Relaxed structures: Ag2SeO4

In Ag2SeO4, one Ag atom in 8 was replaced by Li or Zn. All runs used one cell of 28 atoms, in which the atoms and the lattice relaxed.

Ag2SeO4 (Fddd), relaxed in r2SCAN:
{"group": "Fddd", "origin": 2, "cell": {"a": 5.817, "b": 11.063, "c": 12.825}, "sites": [["Ag", "16f", 0.125, 0.3231, 0.125], ["O", "32h", 0.0347, 0.2856, 0.9492], ["Se", "8b", 0.125, 0.125, 0.625]]}

Ag2SeO4 (Fddd), relaxed in r2SCAN+D3(BJ)+SOC:
{"group": "Fddd", "origin": 2, "cell": {"a": 5.767, "b": 10.948, "c": 12.833}, "sites": [["Ag", "16f", 0.125, 0.3225, 0.125], ["O", "32h", 0.0357, 0.2848, 0.9492], ["Se", "8b", 0.125, 0.125, 0.625]]}

Li substituting for Ag in Ag2SeO4 (Fddd), 1 in 8, relaxed in r2SCAN:
28
Lattice="5.799 0 0.0739 -0.0796 5.4991 -6.3104 0.0796 5.4991 6.3104" pbc="T T T"
Se 2.785 5.465 -6.191
O 1.948 6.415 -5.128
O 0.488 3.789 -4.09
O 5.402 7.246 -3.866
Se 1.41 2.808 -3.137
Ag 4.309 4.86 -3.1
Li 1.41 6.511 -3.137
Se 4.309 8.235 -3.1
O 3.217 7.246 -2.334
O 2.332 3.789 -2.184
O 0.872 6.415 -1.146
O 4.925 4.375 -0.853
O 1.853 10.117 -0.883
O 3.805 0.981 -0.798
Se 0.035 5.465 -0.083
Ag 2.874 3.249 0.003
Ag 2.829 7.573 -0.027
Ag 0.025 8.748 0.034
Ag 0.071 2.074 0.064
O 1.046 4.618 0.92
O 4.894 6.48 0.909
O 3.773 9.874 0.964
O 3.601 3.732 2.156
O 2.429 7.3 2.246
Ag 1.49 4.974 3.174
Ag 4.389 6.102 3.211
O 0.551 7.3 4.102
O 5.177 3.732 4.265

Li substituting for Ag in Ag2SeO4 (Fddd), 1 in 8, relaxed in PBEsol:
28
Lattice="5.7337 0 0.0588 -0.0637 5.6176 -6.1909 0.0637 5.6176 6.1909" pbc="T T T"
Se 2.762 5.587 -6.102
O 1.925 6.569 -5.052
O 0.472 3.86 -4.04
O 5.346 7.392 -3.851
Se 1.402 2.866 -3.081
Ag 4.268 4.995 -3.051
Li 1.402 6.671 -3.081
Se 4.268 8.395 -3.051
O 3.19 7.392 -2.251
O 2.331 3.86 -2.122
O 0.878 6.569 -1.109
O 3.769 0.983 -0.856
O 4.858 4.505 -0.877
O 1.815 10.316 -0.905
Se 0.041 5.587 -0.059
Ag 2.857 3.254 -0.007
Ag 2.822 7.819 -0.023
Ag 0.01 8.872 0.036
Ag 0.045 2.202 0.053
O 1.052 4.699 0.934
O 4.831 6.601 0.944
O 3.743 10.122 0.965
O 3.521 3.781 2.091
O 2.403 7.462 2.169
Ag 1.465 5.15 3.11
Ag 4.332 6.157 3.14
O 0.528 7.462 4.052
O 5.144 3.781 4.188

Li substituting for Ag in Ag2SeO4 (Fddd), 1 in 8, relaxed in r2SCAN+D3(BJ)+SOC:
28
Lattice="5.7764 0 0.0756 -0.081 5.3952 -6.3141 0.081 5.3952 6.3141" pbc="T T T"
Se 2.79 5.357 -6.193
O 1.966 6.302 -5.117
O 0.497 3.777 -4.097
O 5.387 7.086 -3.862
Se 1.404 2.786 -3.138
Ag 4.292 4.756 -3.1
Li 1.404 6.32 -3.138
Se 4.292 8.074 -3.1
O 3.197 7.086 -2.339
O 2.31 3.777 -2.18
O 0.841 6.302 -1.16
O 1.846 9.933 -0.89
O 3.816 0.975 -0.789
O 4.9 4.249 -0.841
Se 0.017 5.357 -0.084
Ag 2.846 3.207 0.003
Ag 2.789 7.39 -0.033
Ag 0.042 8.602 0.034
Ag 0.099 1.995 0.071
O 1.042 4.538 0.928
O 4.849 6.371 0.902
O 3.764 9.644 0.955
O 3.59 3.676 2.158
O 2.43 7.177 2.256
Ag 1.485 4.858 3.176
Ag 4.373 6.009 3.214
O 0.539 7.177 4.096
O 5.155 3.676 4.27

Zn substituting for Ag in Ag2SeO4 (Fddd), 1 in 8, relaxed in PBEsol (doubtful: it relaxed to a cell whose proportions differ from the given one's by over 8%):
28
Lattice="5.8246 0.1099 0.1214 -0.0273 5.6174 -6.1648 0.2411 5.6439 6.1848" pbc="T T T"
Se 2.905 5.581 -5.996
O 2.077 6.611 -4.913
O 5.543 7.604 -3.913
O 0.66 4.15 -3.848
Zn 0.989 6.08 -3.326
Se 1.461 2.903 -2.971
Se 4.55 8.57 -2.898
Ag 4.055 5.156 -2.829
O 3.617 7.452 -2.065
O 2.441 3.708 -1.884
O 1.04 6.474 -1.393
O 3.797 1 -0.817
O 4.992 4.649 -0.764
O 2.097 10.311 -0.748
Se 0.178 5.658 -0.159
Ag 2.842 7.787 -0.001
Ag 5.682 2.39 0.064
Ag 0.238 8.989 0.167
Ag 2.842 3.237 0.296
O 5.149 6.94 0.822
O 1.228 4.891 0.894
O 4.105 10.227 1.136
O 2.585 7.558 2.178
O 3.662 3.979 2.305
Ag 4.529 6.328 3.069
Ag 1.535 5.181 3.182
O 0.587 7.542 3.97
O 5.517 3.922 4.247

Zn substituting for Ag in Ag2SeO4 (Fddd), 1 in 8, relaxed in r2SCAN+D3(BJ)+SOC (doubtful: the result may have an error that comes from the set-up or the analysis):
28
Lattice="5.7541 0.2224 0.129 0.0834 5.4192 -6.4973 0.3624 5.152 6.2467" pbc="T T T"
Se 2.993 5.501 -6.361
O 1.08 4.212 -3.976
O 5.444 6.965 -3.974
Zn 1.556 6.155 -3.377
Ag 4.383 4.645 -3.267
Se 1.549 2.798 -3.164
Se 4.453 8.113 -3.214
O 3.13 7.294 -2.57
O 0.236 2.27 -2.311
O 2.832 3.19 -2.202
O 5.37 8.847 -2.065
O 1.31 5.895 -1.355
O 4.585 5.064 -0.928
O 4.036 0.934 -0.719
Ag 3.097 7.217 -0.167
Se 5.93 5.584 -0.115
Ag 0.117 1.911 0.035
Ag 0.625 8.721 -0.014
Ag 3.145 3.405 0.068
O 0.86 4.154 0.688
O 4.049 9.398 0.734
O 5.465 6.843 0.866
O 2.215 1.153 1.246
O 2.416 6.752 2.045
O 3.795 3.867 2.244
Ag 1.449 4.552 3.033
Ag 4.667 6.115 3.108
O 2.077 4.677 5.364
